Relaxed structures: SrPb2Bi

Biaxial strain was applied to SrPb2Bi in the (110) plane. Positive strain is tensile. The atoms and the rest of the lattice relaxed, so that the only stress is the imposed one.

SrPb2Bi (P4/mmm), relaxed in PBEsol (our DFT code):
{"group": "P4/mmm", "cell": {"a": 4.894, "c": 5.107}, "sites": [["Bi", "1c", 0.5, 0.5, 0], ["Pb", "2e", 0, 0.5, 0.5], ["Sr", "1a", 0, 0, 0]]}

SrPb2Bi (P4/mmm), relaxed in LDA (GPAW):
{"group": "P4/mmm", "cell": {"a": 4.839, "c": 5.03}, "sites": [["Bi", "1c", 0.5, 0.5, 0], ["Pb", "2e", 0, 0.5, 0.5], ["Sr", "1a", 0, 0, 0]]}

SrPb2Bi (P4/mmm), relaxed in OFR2 (VASP):
{"group": "P4/mmm", "cell": {"a": 4.894, "c": 5.138}, "sites": [["Bi", "1c", 0.5, 0.5, 0], ["Pb", "2e", 0, 0.5, 0.5], ["Sr", "1a", 0, 0, 0]]}

SrPb2Bi (P4/mmm), relaxed in vdW-DF-C09 (SIESTA):
{"group": "P4/mmm", "cell": {"a": 4.91, "c": 5.122}, "sites": [["Bi", "1c", 0.5, 0.5, 0], ["Pb", "2e", 0, 0.5, 0.5], ["Sr", "1a", 0, 0, 0]]}

SrPb2Bi (P4/mmm), -1.6% biaxial strain in the (110) plane, relaxed in PBEsol (our DFT code):
{"group": "Cmmm", "cell": {"a": 6.81, "b": 7.023, "c": 5.025}, "sites": [["Bi", "2b", 0, 0.5, 0], ["Pb", "4f", 0.25, 0.25, 0.5], ["Sr", "2a", 0, 0, 0]]}

SrPb2Bi (P4/mmm), -1.6% biaxial strain in the (110) plane, relaxed in LDA (GPAW):
{"group": "Cmmm", "cell": {"a": 6.734, "b": 6.941, "c": 4.95}, "sites": [["Bi", "2b", 0, 0.5, 0], ["Pb", "4f", 0.25, 0.25, 0.5], ["Sr", "2a", 0, 0, 0]]}

SrPb2Bi (P4/mmm), -1.6% biaxial strain in the (110) plane, relaxed in r2SCAN (our DFT code):
{"group": "Cmmm", "cell": {"a": 6.886, "b": 7.099, "c": 5.118}, "sites": [["Bi", "2b", 0, 0.5, 0], ["Pb", "4f", 0.25, 0.25, 0.5], ["Sr", "2a", 0, 0, 0]]}

SrPb2Bi (P4/mmm), -1.6% biaxial strain in the (110) plane, relaxed in OFR2 (VASP):
{"group": "Cmmm", "cell": {"a": 6.81, "b": 7.021, "c": 5.056}, "sites": [["Bi", "2b", 0, 0.5, 0], ["Pb", "4f", 0.25, 0.25, 0.5], ["Sr", "2a", 0, 0, 0]]}

SrPb2Bi (P4/mmm), -1.6% biaxial strain in the (110) plane, relaxed in HSE06 (our DFT code):
{"group": "Cmmm", "cell": {"a": 6.841, "b": 7.048, "c": 5.177}, "sites": [["Bi", "2b", 0, 0.5, 0], ["Pb", "4f", 0.25, 0.25, 0.5], ["Sr", "2a", 0, 0, 0]]}

SrPb2Bi (P4/mmm), -1.6% biaxial strain in the (110) plane, relaxed in vdW-DF-C09 (SIESTA):
{"group": "Cmmm", "cell": {"a": 6.834, "b": 7.036, "c": 5.039}, "sites": [["Bi", "2b", 0, 0.5, 0], ["Pb", "4f", 0.25, 0.25, 0.5], ["Sr", "2a", 0, 0, 0]]}

SrPb2Bi (P4/mmm), -0.8% biaxial strain in the (110) plane, relaxed in PBEsol (our DFT code):
{"group": "Cmmm", "cell": {"a": 6.865, "b": 6.968, "c": 5.066}, "sites": [["Bi", "2b", 0, 0.5, 0], ["Pb", "4f", 0.25, 0.25, 0.5], ["Sr", "2a", 0, 0, 0]]}

SrPb2Bi (P4/mmm), -0.8% biaxial strain in the (110) plane, relaxed in LDA (GPAW):
{"group": "Cmmm", "cell": {"a": 6.789, "b": 6.889, "c": 4.99}, "sites": [["Bi", "2b", 0, 0.5, 0], ["Pb", "4f", 0.25, 0.25, 0.5], ["Sr", "2a", 0, 0, 0]]}

SrPb2Bi (P4/mmm), -0.8% biaxial strain in the (110) plane, relaxed in r2SCAN (our DFT code):
{"group": "Cmmm", "cell": {"a": 6.942, "b": 7.045, "c": 5.159}, "sites": [["Bi", "2b", 0, 0.5, 0], ["Pb", "4f", 0.25, 0.25, 0.5], ["Sr", "2a", 0, 0, 0]]}

SrPb2Bi (P4/mmm), -0.8% biaxial strain in the (110) plane, relaxed in OFR2 (VASP):
{"group": "Cmmm", "cell": {"a": 6.865, "b": 6.967, "c": 5.097}, "sites": [["Bi", "2b", 0, 0.5, 0], ["Pb", "4f", 0.25, 0.25, 0.5], ["Sr", "2a", 0, 0, 0]]}

SrPb2Bi (P4/mmm), -0.8% biaxial strain in the (110) plane, relaxed in HSE06 (our DFT code):
{"group": "Cmmm", "cell": {"a": 6.896, "b": 6.999, "c": 5.219}, "sites": [["Bi", "2b", 0, 0.5, 0], ["Pb", "4f", 0.25, 0.25, 0.5], ["Sr", "2a", 0, 0, 0]]}

SrPb2Bi (P4/mmm), -0.8% biaxial strain in the (110) plane, relaxed in vdW-DF-C09 (SIESTA):
{"group": "Cmmm", "cell": {"a": 6.889, "b": 6.989, "c": 5.08}, "sites": [["Bi", "2b", 0, 0.5, 0], ["Pb", "4f", 0.25, 0.25, 0.5], ["Sr", "2a", 0, 0, 0]]}

SrPb2Bi (P4/mmm), +0.8% biaxial strain in the (110) plane, relaxed in PBEsol (our DFT code):
{"group": "Cmmm", "cell": {"a": 6.885, "b": 6.976, "c": 5.147}, "sites": [["Bi", "2b", 0, 0.5, 0], ["Pb", "4f", 0.25, 0.25, 0.5], ["Sr", "2a", 0, 0, 0]]}

SrPb2Bi (P4/mmm), +0.8% biaxial strain in the (110) plane, relaxed in LDA (GPAW):
{"group": "Cmmm", "cell": {"a": 6.804, "b": 6.898, "c": 5.07}, "sites": [["Bi", "2b", 0, 0.5, 0], ["Pb", "4f", 0.25, 0.25, 0.5], ["Sr", "2a", 0, 0, 0]]}

SrPb2Bi (P4/mmm), +0.8% biaxial strain in the (110) plane, relaxed in r2SCAN (our DFT code):
{"group": "Cmmm", "cell": {"a": 6.961, "b": 7.054, "c": 5.243}, "sites": [["Bi", "2b", 0, 0.5, 0], ["Pb", "4f", 0.25, 0.25, 0.5], ["Sr", "2a", 0, 0, 0]]}

SrPb2Bi (P4/mmm), +0.8% biaxial strain in the (110) plane, relaxed in OFR2 (VASP):
{"group": "Cmmm", "cell": {"a": 6.883, "b": 6.976, "c": 5.179}, "sites": [["Bi", "2b", 0, 0.5, 0], ["Pb", "4f", 0.25, 0.25, 0.5], ["Sr", "2a", 0, 0, 0]]}

SrPb2Bi (P4/mmm), +0.8% biaxial strain in the (110) plane, relaxed in HSE06 (our DFT code):
{"group": "Cmmm", "cell": {"a": 6.908, "b": 7.008, "c": 5.303}, "sites": [["Bi", "2b", 0, 0.5, 0], ["Pb", "4f", 0.25, 0.25, 0.5], ["Sr", "2a", 0, 0, 0]]}

SrPb2Bi (P4/mmm), +0.8% biaxial strain in the (110) plane, relaxed in vdW-DF-C09 (SIESTA):
{"group": "Cmmm", "cell": {"a": 6.907, "b": 7.001, "c": 5.162}, "sites": [["Bi", "2b", 0, 0.5, 0], ["Pb", "4f", 0.25, 0.25, 0.5], ["Sr", "2a", 0, 0, 0]]}

SrPb2Bi (P4/mmm), +1.6% biaxial strain in the (110) plane, relaxed in PBEsol (our DFT code):
{"group": "Cmmm", "cell": {"a": 6.856, "b": 7.031, "c": 5.188}, "sites": [["Bi", "2b", 0, 0.5, 0], ["Pb", "4f", 0.25, 0.25, 0.5], ["Sr", "2a", 0, 0, 0]]}

SrPb2Bi (P4/mmm), +1.6% biaxial strain in the (110) plane, relaxed in LDA (GPAW):
{"group": "Cmmm", "cell": {"a": 6.771, "b": 6.953, "c": 5.111}, "sites": [["Bi", "2b", 0, 0.5, 0], ["Pb", "4f", 0.25, 0.25, 0.5], ["Sr", "2a", 0, 0, 0]]}

SrPb2Bi (P4/mmm), +1.6% biaxial strain in the (110) plane, relaxed in r2SCAN (our DFT code):
{"group": "Cmmm", "cell": {"a": 6.929, "b": 7.11, "c": 5.284}, "sites": [["Bi", "2b", 0, 0.5, 0], ["Pb", "4f", 0.25, 0.25, 0.5], ["Sr", "2a", 0, 0, 0]]}

SrPb2Bi (P4/mmm), +1.6% biaxial strain in the (110) plane, relaxed in OFR2 (VASP):
{"group": "Cmmm", "cell": {"a": 6.85, "b": 7.031, "c": 5.221}, "sites": [["Bi", "2b", 0, 0.5, 0], ["Pb", "4f", 0.25, 0.25, 0.5], ["Sr", "2a", 0, 0, 0]]}

SrPb2Bi (P4/mmm), +1.6% biaxial strain in the (110) plane, relaxed in HSE06 (our DFT code):
{"group": "Cmmm", "cell": {"a": 6.874, "b": 7.063, "c": 5.345}, "sites": [["Bi", "2b", 0, 0.5, 0], ["Pb", "4f", 0.25, 0.25, 0.5], ["Sr", "2a", 0, 0, 0]]}

SrPb2Bi (P4/mmm), +1.6% biaxial strain in the (110) plane, relaxed in vdW-DF-C09 (SIESTA):
{"group": "Cmmm", "cell": {"a": 6.876, "b": 7.056, "c": 5.203}, "sites": [["Bi", "2b", 0, 0.5, 0], ["Pb", "4f", 0.25, 0.25, 0.5], ["Sr", "2a", 0, 0, 0]]}

SrPb2Bi (P4/mmm), +1.6% biaxial strain in the (110) plane, other dimensions held, relaxed in PBEsol (our DFT code):
{"group": "Cmmm", "cell": {"a": 6.92, "b": 7.031, "c": 5.188}, "sites": [["Bi", "2b", 0, 0.5, 0], ["Pb", "4f", 0.25, 0.25, 0.5], ["Sr", "2a", 0, 0, 0]]}

SrPb2Bi (P4/mmm), +1.6% biaxial strain in the (110) plane, other dimensions held, relaxed in LDA (GPAW):
{"group": "Cmmm", "cell": {"a": 6.843, "b": 6.953, "c": 5.111}, "sites": [["Bi", "2b", 0, 0.5, 0], ["Pb", "4f", 0.25, 0.25, 0.5], ["Sr", "2a", 0, 0, 0]]}

SrPb2Bi (P4/mmm), +1.6% biaxial strain in the (110) plane, other dimensions held, relaxed in r2SCAN (our DFT code):
{"group": "Cmmm", "cell": {"a": 6.998, "b": 7.11, "c": 5.284}, "sites": [["Bi", "2b", 0, 0.5, 0], ["Pb", "4f", 0.25, 0.25, 0.5], ["Sr", "2a", 0, 0, 0]]}

SrPb2Bi (P4/mmm), +1.6% biaxial strain in the (110) plane, other dimensions held, relaxed in OFR2 (VASP):
{"group": "Cmmm", "cell": {"a": 6.92, "b": 7.031, "c": 5.221}, "sites": [["Bi", "2b", 0, 0.5, 0], ["Pb", "4f", 0.25, 0.25, 0.5], ["Sr", "2a", 0, 0, 0]]}

SrPb2Bi (P4/mmm), +1.6% biaxial strain in the (110) plane, other dimensions held, relaxed in HSE06 (our DFT code):
{"group": "Cmmm", "cell": {"a": 6.952, "b": 7.063, "c": 5.345}, "sites": [["Bi", "2b", 0, 0.5, 0], ["Pb", "4f", 0.25, 0.25, 0.5], ["Sr", "2a", 0, 0, 0]]}

SrPb2Bi (P4/mmm), +1.6% biaxial strain in the (110) plane, other dimensions held, relaxed in vdW-DF-C09 (SIESTA):
{"group": "Cmmm", "cell": {"a": 6.945, "b": 7.056, "c": 5.203}, "sites": [["Bi", "2b", 0, 0.5, 0], ["Pb", "4f", 0.25, 0.25, 0.5], ["Sr", "2a", 0, 0, 0]]}
